Relaxed structures: SnGe5Si2

In SnGe5Si2, one Si atom in 8 was replaced by C or As. All runs used one cell of 32 atoms, in which the atoms and the lattice relaxed.

SnGe5Si2 (Amm2), relaxed in r2SCAN:
{"group": "Amm2", "cell": {"a": 4.041, "b": 8.126, "c": 11.466}, "sites": [["Ge", "2a", 0, 0, 0.9965], ["Ge", "2b", 0.5, 0, 0.1248], ["Ge", "2b", 0.5, 0, 0.6349], ["Ge", "4e", 0.5, 0.2492, 0.7526], ["Si", "4d", 0, 0.2403, 0.8708], ["Sn", "2a", 0, 0, 0.497]]}

SnGe5Si2 (Amm2), relaxed in PBEsol:
{"group": "Amm2", "cell": {"a": 4.035, "b": 8.122, "c": 11.442}, "sites": [["Ge", "2a", 0, 0, 0.9965], ["Ge", "2b", 0.5, 0, 0.1248], ["Ge", "2b", 0.5, 0, 0.635], ["Ge", "4e", 0.5, 0.2495, 0.7527], ["Si", "4d", 0, 0.2403, 0.8708], ["Sn", "2a", 0, 0, 0.4966]]}

SnGe5Si2 (Amm2), relaxed in HSE06:
{"group": "Amm2", "cell": {"a": 4.048, "b": 8.117, "c": 11.469}, "sites": [["Ge", "2a", 0, 0, 0.9964], ["Ge", "2b", 0.5, 0, 0.1246], ["Ge", "2b", 0.5, 0, 0.6343], ["Ge", "4e", 0.5, 0.2494, 0.7528], ["Si", "4d", 0, 0.2412, 0.8707], ["Sn", "2a", 0, 0, 0.4976]]}

SnGe5Si2 (Amm2), relaxed in r2SCAN0:
{"group": "Amm2", "cell": {"a": 4.022, "b": 8.061, "c": 11.406}, "sites": [["Ge", "2a", 0, 0, 0.997], ["Ge", "2b", 0.5, 0, 0.1248], ["Ge", "2b", 0.5, 0, 0.6343], ["Ge", "4e", 0.5, 0.2492, 0.7526], ["Si", "4d", 0, 0.2406, 0.8707], ["Sn", "2a", 0, 0, 0.4974]]}

C substituting for Si in SnGe5Si2 (Amm2), 1 in 8, relaxed in r2SCAN:
32
Lattice="0 -8.0484 0.0012 7.988 -4.025 5.6728 -7.988 4.0233 5.6716" pbc="T T T"
Ge 1.946 -8.093 1.484
Ge -1.946 -0.045 1.483
Ge -1.944 -3.986 1.612
Ge 1.944 -3.986 1.612
Ge -1.988 -6.041 2.871
Ge 1.988 -6.041 2.871
Ge -1.754 -2.031 3.062
Ge 1.754 -2.031 3.062
Si -3.996 -5.957 4.214
Si 0 -5.956 4.208
Si 3.996 -5.957 4.214
Si -3.976 -2.088 4.215
C 0 -2.093 4.217
Si 3.976 -2.088 4.215
Ge 0 -3.804 5.456
Sn 0 -0.2 5.476
Sn 4.052 -8.033 5.672
Ge -4.036 -4.034 5.662
Ge 4.036 -4.034 5.662
Sn -4.052 0.016 5.671
Ge -1.97 -3.971 7.018
Ge 1.97 -3.971 7.018
Ge 1.965 -8.091 7.134
Ge -1.965 -0.043 7.133
Ge -1.989 -6.04 8.447
Ge 1.989 -6.04 8.447
Ge -2.001 -2.006 8.533
Ge 2.001 -2.006 8.533
Si 0 -6.123 9.846
Si 0 -1.94 9.878
Ge 0 -8.048 11.304
Sn 0 -4.042 11.303

C substituting for Si in SnGe5Si2 (Amm2), 1 in 8, relaxed in PBEsol:
32
Lattice="0 -8.0438 -0.0001 7.9736 -4.0219 5.6589 -7.9736 4.022 5.659" pbc="T T T"
Ge 1.942 -8.095 1.486
Ge -1.942 -0.051 1.486
Ge -1.939 -3.981 1.614
Ge 1.939 -3.981 1.614
Ge -1.984 -6.042 2.864
Ge 1.984 -6.042 2.864
Ge -1.744 -2.028 3.065
Ge 1.744 -2.028 3.065
Si -3.987 -5.952 4.205
Si 3.987 -5.952 4.205
Si 0 -5.95 4.202
Si -3.969 -2.086 4.201
C 0 -2.09 4.208
Si 3.969 -2.086 4.201
Ge 0 -3.79 5.434
Sn 0 -0.204 5.454
Ge -4.032 -4.03 5.649
Ge 4.032 -4.03 5.649
Sn 4.049 -8.028 5.655
Sn -4.049 0.015 5.655
Ge -1.963 -3.963 6.996
Ge 1.963 -3.963 6.996
Ge 1.959 -8.087 7.113
Ge -1.959 -0.043 7.114
Ge -1.986 -6.031 8.419
Ge 1.986 -6.031 8.419
Ge -1.998 -2.006 8.515
Ge 1.998 -2.006 8.515
Si 0 -6.119 9.819
Si 0 -1.938 9.857
Ge 0 -8.043 11.277
Sn 0 -4.041 11.272

C substituting for Si in SnGe5Si2 (Amm2), 1 in 8, relaxed in HSE06:
32
Lattice="0 -8.0325 -0.0109 7.9977 -4.0086 5.6599 -7.9977 4.0239 5.6708" pbc="T T T"
Ge 1.947 -8.074 1.471
Ge -1.947 -0.041 1.482
Ge -1.947 -3.975 1.593
Ge 1.947 -3.975 1.593
Ge -1.991 -6.024 2.864
Ge 1.991 -6.024 2.864
Ge -1.752 -2.029 3.055
Ge 1.752 -2.029 3.055
Si -3.999 -5.942 4.198
Si 0 -5.942 4.191
Si 3.999 -5.942 4.198
Si -3.981 -2.069 4.208
C 0 -2.083 4.201
Si 3.981 -2.069 4.208
Ge 0 -3.787 5.44
Sn 0 -0.201 5.473
Sn 4.054 -8.006 5.663
Ge -4.042 -4.022 5.651
Ge 4.042 -4.022 5.651
Sn -4.054 0.027 5.674
Ge -1.974 -3.944 7
Ge 1.974 -3.944 7
Ge 1.968 -8.067 7.102
Ge -1.968 -0.035 7.113
Ge -1.991 -6.016 8.426
Ge 1.991 -6.016 8.426
Ge -2.004 -1.989 8.529
Ge 2.004 -1.989 8.529
Si 0 -6.087 9.825
Si 0 -1.925 9.863
Sn 0 -4.017 11.293
Ge 0 0.015 11.29

C substituting for Si in SnGe5Si2 (Amm2), 1 in 8, relaxed in r2SCAN0:
32
Lattice="0 -7.9816 -0.01 7.9491 -3.9838 5.6285 -7.9491 3.9978 5.6385" pbc="T T T"
Ge 1.935 -8.022 1.464
Ge -1.935 -0.041 1.474
Ge -1.936 -3.949 1.586
Ge 1.936 -3.949 1.586
Ge -1.979 -5.986 2.845
Ge 1.979 -5.986 2.845
Ge -1.745 -2.015 3.035
Ge 1.745 -2.015 3.035
Si -3.976 -5.904 4.174
Si 0 -5.904 4.166
Si 3.976 -5.904 4.174
Si -3.958 -2.058 4.184
C 0 -2.07 4.179
Si 3.958 -2.058 4.184
Ge 0 -3.767 5.414
Sn 0 -0.197 5.445
Sn 4.03 -7.956 5.633
Ge -4.018 -3.996 5.623
Ge 4.018 -3.996 5.623
Sn -4.03 0.026 5.643
Ge -1.963 -3.922 6.962
Ge 1.963 -3.922 6.962
Ge 1.956 -8.017 7.064
Ge -1.956 -0.035 7.074
Ge -1.979 -5.979 8.378
Ge 1.979 -5.979 8.378
Ge -1.991 -1.978 8.477
Ge 1.991 -1.978 8.477
Si 0 -6.051 9.77
Si 0 -1.913 9.807
Sn 0 -3.993 11.231
Ge 0 0.014 11.23

As substituting for Si in SnGe5Si2 (Amm2), 1 in 8, relaxed in r2SCAN:
32
Lattice="0 -8.1583 0.0109 8.1259 -4.0868 5.7589 -8.1259 4.0715 5.748" pbc="T T T"
Ge -2.024 -4.086 1.553
Ge 2.024 -4.086 1.553
Ge -2.044 -6.111 2.916
Ge 2.044 -6.111 2.916
Ge -2.106 -2.031 2.86
Ge 2.106 -2.031 2.86
Si 0 -6.044 4.243
Si -4.068 -6.041 4.275
Si 4.068 -6.041 4.275
Si -4.08 -2.13 4.282
As 0 -2.124 4.272
Si 4.08 -2.13 4.282
Sn 4.069 -8.159 5.728
Ge -4.06 -4.09 5.715
Ge 4.06 -4.09 5.715
Sn -4.069 -0.001 5.717
Sn 0 -8.098 5.781
Ge 0 -4.163 5.78
Ge -6.097 -4.065 7.175
Ge -2.051 -4.098 7.208
Ge 2.051 -4.098 7.208
Ge 6.097 -4.065 7.175
Ge 2.054 -8.183 7.324
Ge -2.054 -0.025 7.313
Ge -2.026 -6.145 8.673
Ge 2.026 -6.145 8.673
Ge -2.028 -2.054 8.67
Ge 2.028 -2.054 8.67
Si 0 -6.218 10.026
Si 0 -1.97 10.023
Ge 0 -8.172 11.469
Sn 0 -4.093 11.471

As substituting for Si in SnGe5Si2 (Amm2), 1 in 8, relaxed in PBEsol:
32
Lattice="0 -8.1539 0.0103 8.1141 -4.0843 5.7466 -8.1141 4.0697 5.7363" pbc="T T T"
Ge -2.019 -4.086 1.551
Ge 2.019 -4.086 1.551
Ge -2.043 -6.113 2.911
Ge 2.043 -6.113 2.911
Ge -2.102 -2.029 2.856
Ge 2.102 -2.029 2.856
Si 0 -6.038 4.231
Si -4.063 -6.037 4.266
Si 4.063 -6.037 4.266
Si -4.076 -2.128 4.274
As 0 -2.12 4.264
Si 4.076 -2.128 4.274
Sn 4.065 -8.153 5.712
Ge -4.056 -4.088 5.704
Ge 4.056 -4.088 5.704
Sn -4.065 0.001 5.701
Sn 0 -8.09 5.768
Ge 0 -4.157 5.765
Ge -6.09 -4.063 7.162
Ge -2.049 -4.095 7.192
Ge 2.049 -4.095 7.192
Ge 6.09 -4.063 7.162
Ge 2.054 -8.179 7.31
Ge -2.054 -0.025 7.3
Ge -2.022 -6.138 8.652
Ge 2.022 -6.138 8.652
Ge -2.025 -2.056 8.653
Ge 2.025 -2.056 8.653
Si 0 -6.214 10.003
Si 0 -1.968 10.002
Ge 0 -8.166 11.444
Sn 0 -4.09 11.441

As substituting for Si in SnGe5Si2 (Amm2), 1 in 8, relaxed in HSE06:
32
Lattice="0 -8.1569 0.0139 8.1132 -4.0882 5.7692 -8.1132 4.0686 5.7553" pbc="T T T"
Ge -2.02 -4.088 1.555
Ge 2.02 -4.088 1.555
Ge -2.042 -6.113 2.924
Ge 2.042 -6.113 2.924
Ge -2.097 -2.029 2.865
Ge 2.097 -2.029 2.865
Si -4.063 -6.045 4.284
Si 0 -6.049 4.25
Si 4.063 -6.045 4.284
Si -4.068 -2.125 4.295
As 0 -2.119 4.284
Si 4.068 -2.125 4.295
Sn 4.063 -8.155 5.739
Ge -4.053 -4.092 5.725
Ge 4.053 -4.092 5.725
Sn -4.063 0.002 5.726
Sn 0 -8.09 5.788
Ge 0 -4.171 5.785
Ge -6.089 -4.066 7.189
Ge -2.046 -4.106 7.223
Ge 2.046 -4.106 7.223
Ge 6.089 -4.066 7.189
Ge 2.05 -8.185 7.335
Ge -2.05 -0.028 7.321
Ge -2.027 -6.149 8.69
Ge 2.027 -6.149 8.69
Ge -2.024 -2.059 8.684
Ge 2.024 -2.059 8.684
Si 0 -6.215 10.044
Si 0 -1.978 10.039
Ge 0 -8.173 11.486
Sn 0 -4.095 11.487
